Relaxed structures: PbSnSSe

In PbSnSSe, one Pb atom in 8 (next to 4 S and 2 Se) was replaced by Ga, In or Bi. All runs used one cell of 32 atoms, in which the atoms and the lattice relaxed.

PbSnSSe (P2/m), relaxed in r2SCAN+rVV10:
{"group": "P2/m", "cell": {"a": 7.298, "b": 4.215, "c": 7.318, "beta": 109.56}, "sites": [["Pb", "1a", 0, 0, 0], ["Pb", "1f", 0, 0.5, 0.5], ["S", "2n", 0.2587, 0.5, 0.2524], ["Se", "2m", 0.2584, 0, 0.7533], ["Sn", "1e", 0.5, 0.5, 0], ["Sn", "1g", 0.5, 0, 0.5]]}

PbSnSSe (P2/m), relaxed in HSE06:
{"group": "P2/m", "cell": {"a": 7.345, "b": 4.259, "c": 7.361, "beta": 109.64}, "sites": [["Pb", "1a", 0, 0, 0], ["Pb", "1e", 0.5, 0.5, 0], ["S", "2n", 0.2527, 0.5, 0.2575], ["Se", "2m", 0.2471, 0, 0.742], ["Sn", "1f", 0, 0.5, 0.5], ["Sn", "1g", 0.5, 0, 0.5]]}

Ga substituting for Pb (next to 4 S and 2 Se) in PbSnSSe (P2/m), 1 in 8, relaxed in r2SCAN (doubtful: the cells may differ in a second way, such as a distortion that only some of them made, so their differences needn't come from the stated change):
{"group": "C2/m", "cell": {"a": 14.596, "b": 16.934, "c": 8.467, "beta": 124.75}, "sites": [["Ga", "2a", 0, 0, 0], ["Pb", "2b", 0, 0.5, 0], ["Pb", "4g", 0, 0.2484, 0], ["Pb", "8j", 0.2448, 0.1245, 0.4937], ["S", "8j", 0.0071, 0.1255, 0.2667], ["S", "8j", 0.0113, 0.3764, 0.7593], ["Se", "4i", 0.2472, 0, 0.7534], ["Se", "4i", 0.2497, 0, 0.2448], ["Se", "8j", 0.2474, 0.2492, 0.7536], ["Sn", "2c", 0, 0, 0.5], ["Sn", "2d", 0, 0.5, 0.5], ["Sn", "4h", 0, 0.2367, 0.5], ["Sn", "8j", 0.236, 0.3757, 0.9826]]}

Ga substituting for Pb (next to 4 S and 2 Se) in PbSnSSe (P2/m), 1 in 8, relaxed in PBEsol:
{"group": "C2/m", "cell": {"a": 14.39, "b": 16.667, "c": 8.361, "beta": 125.08}, "sites": [["Ga", "2a", 0, 0, 0], ["Pb", "2b", 0, 0.5, 0], ["Pb", "4g", 0, 0.2493, 0], ["Pb", "8j", 0.2495, 0.1244, 0.4974], ["S", "8j", 0.0024, 0.1243, 0.7471], ["S", "8j", 0.0041, 0.3753, 0.7486], ["Se", "4i", 0.2466, 0, 0.2406], ["Se", "4i", 0.247, 0, 0.7531], ["Se", "8j", 0.247, 0.2494, 0.7527], ["Sn", "2c", 0, 0, 0.5], ["Sn", "2d", 0, 0.5, 0.5], ["Sn", "4h", 0, 0.244, 0.5], ["Sn", "8j", 0.2497, 0.1243, 0.0019]]}

Ga substituting for Pb (next to 4 S and 2 Se) in PbSnSSe (P2/m), 1 in 8, relaxed in r2SCAN+rVV10 (doubtful: the cells may differ in a second way, such as a distortion that only some of them made, so their differences needn't come from the stated change):
{"group": "C2/m", "cell": {"a": 14.511, "b": 16.814, "c": 8.421, "beta": 124.82}, "sites": [["Ga", "2a", 0, 0, 0], ["Pb", "2b", 0, 0.5, 0], ["Pb", "4g", 0, 0.2472, 0], ["Pb", "8j", 0.2451, 0.1243, 0.4939], ["S", "8j", 0.0061, 0.1249, 0.2641], ["S", "8j", 0.0109, 0.3759, 0.7576], ["Se", "4i", 0.2473, 0, 0.7536], ["Se", "4i", 0.2488, 0, 0.2437], ["Se", "8j", 0.2472, 0.2493, 0.7535], ["Sn", "2c", 0, 0, 0.5], ["Sn", "2d", 0, 0.5, 0.5], ["Sn", "4h", 0, 0.2385, 0.5], ["Sn", "8j", 0.237, 0.3755, 0.9836]]}

Ga substituting for Pb (next to 4 S and 2 Se) in PbSnSSe (P2/m), 1 in 8, relaxed in HSE06 (doubtful: the cells may differ in a second way, such as a distortion that only some of them made, so their differences needn't come from the stated change):
{"group": "C2/m", "cell": {"a": 14.659, "b": 16.92, "c": 8.452, "beta": 124.91}, "sites": [["Ga", "2a", 0, 0, 0], ["Pb", "2b", 0, 0.5, 0], ["Pb", "4g", 0, 0.2506, 0], ["Pb", "8j", 0.2428, 0.1248, 0.4917], ["S", "8j", 0.0086, 0.1257, 0.2714], ["S", "8j", 0.013, 0.3767, 0.7636], ["Se", "4i", 0.2474, 0, 0.7527], ["Se", "4i", 0.2483, 0.5, 0.7529], ["Se", "8j", 0.2484, 0.2482, 0.7549], ["Sn", "2c", 0, 0, 0.5], ["Sn", "2d", 0, 0.5, 0.5], ["Sn", "4h", 0, 0.2361, 0.5], ["Sn", "8j", 0.2354, 0.3758, 0.9816]]}

In substituting for Pb (next to 4 S and 2 Se) in PbSnSSe (P2/m), 1 in 8, relaxed in r2SCAN (doubtful: the cells may differ in a second way, such as a distortion that only some of them made, so their differences needn't come from the stated change):
{"group": "C2/m", "cell": {"a": 14.649, "b": 16.999, "c": 8.479, "beta": 124.67}, "sites": [["In", "2a", 0, 0, 0], ["Pb", "2b", 0, 0.5, 0], ["Pb", "4g", 0, 0.2496, 0], ["Pb", "8j", 0.2454, 0.125, 0.4961], ["S", "8j", 0.0092, 0.1265, 0.2701], ["S", "8j", 0.012, 0.3766, 0.7606], ["Se", "4i", 0.2473, 0.5, 0.751], ["Se", "4i", 0.2473, 0, 0.7533], ["Se", "8j", 0.2477, 0.2493, 0.7545], ["Sn", "2c", 0, 0, 0.5], ["Sn", "2d", 0, 0.5, 0.5], ["Sn", "4h", 0, 0.237, 0.5], ["Sn", "8j", 0.2342, 0.3753, 0.9816]]}

In substituting for Pb (next to 4 S and 2 Se) in PbSnSSe (P2/m), 1 in 8, relaxed in PBEsol:
{"group": "C2/m", "cell": {"a": 14.374, "b": 16.692, "c": 8.373, "beta": 124.82}, "sites": [["In", "2a", 0, 0, 0], ["Pb", "2b", 0, 0.5, 0], ["Pb", "4g", 0, 0.2486, 0], ["Pb", "8j", 0.2482, 0.1248, 0.4983], ["S", "8j", 0.0003, 0.1241, 0.2543], ["S", "8j", 0.0066, 0.3753, 0.7496], ["Se", "4i", 0.2474, 0, 0.7538], ["Se", "4i", 0.2484, 0, 0.2432], ["Se", "8j", 0.2469, 0.2499, 0.7528], ["Sn", "2c", 0, 0, 0.5], ["Sn", "2d", 0, 0.5, 0.5], ["Sn", "4h", 0, 0.2456, 0.5], ["Sn", "8j", 0.2458, 0.3751, 0.9948]]}

In substituting for Pb (next to 4 S and 2 Se) in PbSnSSe (P2/m), 1 in 8, relaxed in r2SCAN+rVV10 (doubtful: the cells may differ in a second way, such as a distortion that only some of them made, so their differences needn't come from the stated change):
{"group": "C2/m", "cell": {"a": 14.555, "b": 16.866, "c": 8.431, "beta": 124.83}, "sites": [["In", "2a", 0, 0, 0], ["Pb", "2b", 0, 0.5, 0], ["Pb", "4g", 0, 0.2488, 0], ["Pb", "8j", 0.2464, 0.1249, 0.4966], ["S", "8j", 0.0068, 0.126, 0.266], ["S", "8j", 0.0107, 0.3762, 0.7578], ["Se", "4i", 0.2474, 0, 0.7534], ["Se", "4i", 0.2483, 0.5, 0.7525], ["Se", "8j", 0.2475, 0.2495, 0.754], ["Sn", "2c", 0, 0, 0.5], ["Sn", "2d", 0, 0.5, 0.5], ["Sn", "4h", 0, 0.2393, 0.5], ["Sn", "8j", 0.2369, 0.3753, 0.9847]]}

In substituting for Pb (next to 4 S and 2 Se) in PbSnSSe (P2/m), 1 in 8, relaxed in HSE06 (doubtful: the cells may differ in a second way, such as a distortion that only some of them made, so their differences needn't come from the stated change):
{"group": "C2/m", "cell": {"a": 14.635, "b": 17.001, "c": 8.477, "beta": 124.78}, "sites": [["In", "2a", 0, 0, 0], ["Pb", "2b", 0, 0.5, 0], ["Pb", "4g", 0, 0.2499, 0], ["Pb", "8j", 0.2449, 0.1252, 0.4962], ["S", "8j", 0.0089, 0.1263, 0.2691], ["S", "8j", 0.0122, 0.3767, 0.7603], ["Se", "4i", 0.2474, 0, 0.7527], ["Se", "4i", 0.2481, 0.5, 0.7511], ["Se", "8j", 0.2478, 0.2494, 0.7544], ["Sn", "2c", 0, 0, 0.5], ["Sn", "2d", 0, 0.5, 0.5], ["Sn", "4h", 0, 0.2374, 0.5], ["Sn", "8j", 0.2348, 0.3751, 0.983]]}

Bi substituting for Pb (next to 4 S and 2 Se) in PbSnSSe (P2/m), 1 in 8, relaxed in r2SCAN (doubtful: the cells may differ in a second way, such as a distortion that only some of them made, so their differences needn't come from the stated change):
{"group": "C2/m", "cell": {"a": 14.727, "b": 17.106, "c": 8.475, "beta": 124.87}, "sites": [["Bi", "2a", 0, 0, 0], ["Pb", "2b", 0, 0.5, 0], ["Pb", "4g", 0, 0.2475, 0], ["Pb", "8j", 0.2497, 0.3742, 0.4989], ["S", "8j", 0.0088, 0.3751, 0.2699], ["S", "8j", 0.0114, 0.1185, 0.7711], ["Se", "4i", 0.2473, 0, 0.7509], ["Se", "4i", 0.2495, 0, 0.2449], ["Se", "8j", 0.247, 0.2511, 0.7542], ["Sn", "2c", 0, 0, 0.5], ["Sn", "2d", 0, 0.5, 0.5], ["Sn", "4h", 0, 0.2674, 0.5], ["Sn", "8j", 0.2376, 0.1248, 0.9871]]}

Bi substituting for Pb (next to 4 S and 2 Se) in PbSnSSe (P2/m), 1 in 8, relaxed in PBEsol:
{"group": "C2/m", "cell": {"a": 14.475, "b": 16.824, "c": 8.371, "beta": 124.82}, "sites": [["Bi", "2a", 0, 0, 0], ["Pb", "2b", 0, 0.5, 0], ["Pb", "4g", 0, 0.2479, 0], ["Pb", "8j", 0.2491, 0.1254, 0.9981], ["S", "8j", 0.0011, 0.3746, 0.261], ["S", "8j", 0.0047, 0.1201, 0.2496], ["Se", "4i", 0.2477, 0, 0.7424], ["Se", "4i", 0.2499, 0, 0.255], ["Se", "8j", 0.2467, 0.2503, 0.7403], ["Sn", "2c", 0, 0, 0.5], ["Sn", "2d", 0, 0.5, 0.5], ["Sn", "4h", 0, 0.2587, 0.5], ["Sn", "8j", 0.2469, 0.1252, 0.4974]]}

Bi substituting for Pb (next to 4 S and 2 Se) in PbSnSSe (P2/m), 1 in 8, relaxed in r2SCAN+rVV10 (doubtful: the cells may differ in a second way, such as a distortion that only some of them made, so their differences needn't come from the stated change):
{"group": "C2/m", "cell": {"a": 14.647, "b": 16.979, "c": 8.422, "beta": 125.07}, "sites": [["Bi", "2a", 0, 0, 0], ["Pb", "2b", 0, 0.5, 0], ["Pb", "4g", 0, 0.2485, 0], ["Pb", "8j", 0.2493, 0.1257, 0.9985], ["S", "8j", 0.0055, 0.3748, 0.7449], ["S", "8j", 0.0094, 0.1192, 0.2517], ["Se", "4i", 0.2475, 0, 0.7433], ["Se", "4i", 0.2499, 0, 0.2547], ["Se", "8j", 0.2469, 0.2507, 0.7399], ["Sn", "2c", 0, 0, 0.5], ["Sn", "2d", 0, 0.5, 0.5], ["Sn", "4h", 0, 0.2641, 0.5], ["Sn", "8j", 0.2406, 0.1249, 0.4913]]}

Bi substituting for Pb (next to 4 S and 2 Se) in PbSnSSe (P2/m), 1 in 8, relaxed in HSE06 (doubtful: the cells may differ in a second way, such as a distortion that only some of them made, so their differences needn't come from the stated change):
{"group": "C2/m", "cell": {"a": 14.701, "b": 17.078, "c": 8.465, "beta": 124.78}, "sites": [["Bi", "2a", 0, 0, 0], ["Pb", "2b", 0, 0.5, 0], ["Pb", "4g", 0, 0.2468, 0], ["Pb", "8j", 0.2492, 0.3743, 0.4989], ["S", "8j", 0.009, 0.3747, 0.2702], ["S", "8j", 0.0118, 0.1184, 0.7724], ["Se", "4i", 0.2474, 0, 0.7508], ["Se", "4i", 0.2498, 0, 0.2454], ["Se", "8j", 0.2471, 0.2511, 0.7539], ["Sn", "2c", 0, 0, 0.5], ["Sn", "2d", 0, 0.5, 0.5], ["Sn", "4h", 0, 0.2672, 0.5], ["Sn", "8j", 0.238, 0.1247, 0.9882]]}
